Relaxed structures: SnMoS2Se2

One point defect at a time was put into SnMoS2Se2: S-on-Mo antisite (site 1 of 2); Mo vacancy (site 2 of 2); Se-on-Sn antisite (next to 6 Se). The perfect cell has 36 atoms. Its lattice was held, and the atoms relaxed.

SnMoS2Se2 (P3m1), relaxed in r2SCAN+rVV10:
{"group": "P3m1", "cell": {"a": 3.448, "c": 25.163}, "sites": [["Mo", "1a", 0, 0, 0.1238], ["Mo", "1a", 0, 0, 0.6336], ["S", "1a", 0, 0, 0.8094], ["S", "1a", 0, 0, 0.938], ["S", "1c", "2/3", "1/3", 0.1818], ["S", "1c", "2/3", "1/3", 0.6916], ["Se", "1a", 0, 0, 0.3029], ["Se", "1a", 0, 0, 0.4441], ["Se", "1c", "2/3", "1/3", 0.0591], ["Se", "1c", "2/3", "1/3", 0.5689], ["Sn", "1c", "2/3", "1/3", 0.3733], ["Sn", "1c", "2/3", "1/3", 0.8735]]}

SnMoS2Se2 (P3m1), relaxed in rVV10:
{"group": "P3m1", "cell": {"a": 3.486, "c": 25.392}, "sites": [["Mo", "1a", 0, 0, 0.3623], ["Mo", "1a", 0, 0, 0.8798], ["S", "1a", 0, 0, 0.0611], ["S", "1a", 0, 0, 0.1914], ["S", "1c", "2/3", "1/3", 0.3042], ["S", "1c", "2/3", "1/3", 0.8218], ["Se", "1a", 0, 0, 0.5504], ["Se", "1a", 0, 0, 0.7028], ["Se", "1c", "2/3", "1/3", 0.4277], ["Se", "1c", "2/3", "1/3", 0.9454], ["Sn", "1c", "2/3", "1/3", 0.1265], ["Sn", "1c", "2/3", "1/3", 0.6267]]}

A neutral S-on-Mo antisite (site 1 of 2) in SnMoS2Se2 (P3m1), 36-atom cell, relaxed in r2SCAN+rVV10:
{"group": "P31m", "cell": {"a": 5.972, "c": 25.163}, "sites": [["Mo", "1a", 0, 0, 0.3678], ["Mo", "2b", "1/3", "2/3", 0.3678], ["Mo", "2b", "1/3", "2/3", 0.8616], ["S", "1a", 0, 0, 0.063], ["S", "1a", 0, 0, 0.1918], ["S", "1a", 0, 0, 0.9135], ["S", "2b", "1/3", "2/3", 0.0634], ["S", "2b", "1/3", "2/3", 0.192], ["S", "3c", 0, 0.3333, 0.3098], ["S", "3c", 0, 0.3594, 0.8093], ["Se", "1a", 0, 0, 0.5573], ["Se", "1a", 0, 0, 0.6989], ["Se", "2b", "1/3", "2/3", 0.557], ["Se", "2b", "1/3", "2/3", 0.6984], ["Se", "3c", 0, 0.3333, 0.4325], ["Se", "3c", 0, 0.3829, 0.9351], ["Sn", "3c", 0, 0.3331, 0.628], ["Sn", "3c", 0, 0.3333, 0.1278]]}

A neutral S-on-Mo antisite (site 1 of 2) in SnMoS2Se2 (P3m1), 36-atom cell, relaxed in rVV10:
{"group": "P31m", "cell": {"a": 6.039, "c": 25.392}, "sites": [["Mo", "1a", 0, 0, 0.3649], ["Mo", "2b", "1/3", "2/3", 0.3649], ["Mo", "2b", "1/3", "2/3", 0.8632], ["S", "1a", 0, 0, 0.063], ["S", "1a", 0, 0, 0.1934], ["S", "1a", 0, 0, 0.9187], ["S", "2b", "1/3", "2/3", 0.0631], ["S", "2b", "1/3", "2/3", 0.1934], ["S", "3c", 0, 0.3333, 0.3068], ["S", "3c", 0, 0.3554, 0.8116], ["Se", "1a", 0, 0, 0.5532], ["Se", "1a", 0, 0, 0.7019], ["Se", "2b", "1/3", "2/3", 0.5526], ["Se", "2b", "1/3", "2/3", 0.701], ["Se", "3c", 0, 0.3333, 0.4304], ["Se", "3c", 0, 0.3891, 0.9385], ["Sn", "3c", 0, 0.3332, 0.6271], ["Sn", "3c", 0, 0.3332, 0.1284]]}

A neutral Mo vacancy (site 2 of 2) in SnMoS2Se2 (P3m1), 36-atom cell, relaxed in r2SCAN+rVV10:
{"group": "P31m", "cell": {"a": 5.972, "c": 25.163}, "sites": [["Mo", "1a", 0, 0, 0.8769], ["Mo", "2b", "1/3", "2/3", 0.359], ["Mo", "2b", "1/3", "2/3", 0.8769], ["S", "1a", 0, 0, 0.064], ["S", "1a", 0, 0, 0.1928], ["S", "2b", "1/3", "2/3", 0.0639], ["S", "2b", "1/3", "2/3", 0.1927], ["S", "3c", 0, 0.3333, 0.8189], ["S", "3c", 0, 0.3448, 0.3093], ["Se", "1a", 0, 0, 0.5544], ["Se", "1a", 0, 0, 0.6963], ["Se", "2b", "1/3", "2/3", 0.5552], ["Se", "2b", "1/3", "2/3", 0.6966], ["Se", "3c", 0, 0.3334, 0.9416], ["Se", "3c", 0, 0.4079, 0.4305], ["Sn", "3c", 0, 0.3331, 0.6258], ["Sn", "3c", 0, 0.3333, 0.1285]]}

A neutral Mo vacancy (site 2 of 2) in SnMoS2Se2 (P3m1), 36-atom cell, relaxed in rVV10:
{"group": "P31m", "cell": {"a": 6.039, "c": 25.392}, "sites": [["Mo", "1a", 0, 0, 0.8795], ["Mo", "2b", "1/3", "2/3", 0.3568], ["Mo", "2b", "1/3", "2/3", 0.8795], ["S", "1a", 0, 0, 0.063], ["S", "1a", 0, 0, 0.1937], ["S", "2b", "1/3", "2/3", 0.0628], ["S", "2b", "1/3", "2/3", 0.1934], ["S", "3c", 0, 0.3334, 0.8214], ["S", "3c", 0, 0.3426, 0.3074], ["Se", "1a", 0, 0, 0.5477], ["Se", "1a", 0, 0, 0.7006], ["Se", "2b", "1/3", "2/3", 0.5489], ["Se", "2b", "1/3", "2/3", 0.7008], ["Se", "3c", 0, 0.3333, 0.9451], ["Se", "3c", 0, 0.3997, 0.4291], ["Sn", "3c", 0, 0.3327, 0.6247], ["Sn", "3c", 0, 0.3333, 0.1284]]}

A neutral Se-on-Sn antisite (next to 6 Se) in SnMoS2Se2 (P3m1), 36-atom cell, relaxed in r2SCAN+rVV10:
{"group": "P31m", "cell": {"a": 5.972, "c": 25.163}, "sites": [["Mo", "3c", 0, 0.666, 0.3614], ["Mo", "3c", 0, 0.6667, 0.8807], ["S", "1a", 0, 0, 0.3036], ["S", "1a", 0, 0, 0.8225], ["S", "2b", "1/3", "2/3", 0.3035], ["S", "2b", "1/3", "2/3", 0.8231], ["S", "3c", 0, 0.6666, 0.1904], ["S", "3c", 0, 0.6667, 0.0619], ["Se", "1a", 0, 0, 0.4258], ["Se", "1a", 0, 0, 0.6643], ["Se", "1a", 0, 0, 0.9452], ["Se", "2b", "1/3", "2/3", 0.4261], ["Se", "2b", "1/3", "2/3", 0.9454], ["Se", "3c", 0, 0.6383, 0.7022], ["Se", "3c", 0, 0.6981, 0.5499], ["Sn", "1a", 0, 0, 0.1264], ["Sn", "2b", "1/3", "2/3", 0.1264], ["Sn", "2b", "1/3", "2/3", 0.6119]]}

A neutral Se-on-Sn antisite (next to 6 Se) in SnMoS2Se2 (P3m1), 36-atom cell, relaxed in rVV10:
{"group": "P31m", "cell": {"a": 6.039, "c": 25.392}, "sites": [["Mo", "3c", 0, 0.6656, 0.359], ["Mo", "3c", 0, 0.6668, 0.8827], ["S", "1a", 0, 0, 0.3011], ["S", "1a", 0, 0, 0.8242], ["S", "2b", "1/3", "2/3", 0.301], ["S", "2b", "1/3", "2/3", 0.8249], ["S", "3c", 0, 0.6665, 0.191], ["S", "3c", 0, 0.6668, 0.0609], ["Se", "1a", 0, 0, 0.4239], ["Se", "1a", 0, 0, 0.6674], ["Se", "1a", 0, 0, 0.948], ["Se", "2b", "1/3", "2/3", 0.4246], ["Se", "2b", "1/3", "2/3", 0.9481], ["Se", "3c", 0, 0.6348, 0.7059], ["Se", "3c", 0, 0.7092, 0.5453], ["Sn", "1a", 0, 0, 0.1263], ["Sn", "2b", "1/3", "2/3", 0.1262], ["Sn", "2b", "1/3", "2/3", 0.6125]]}
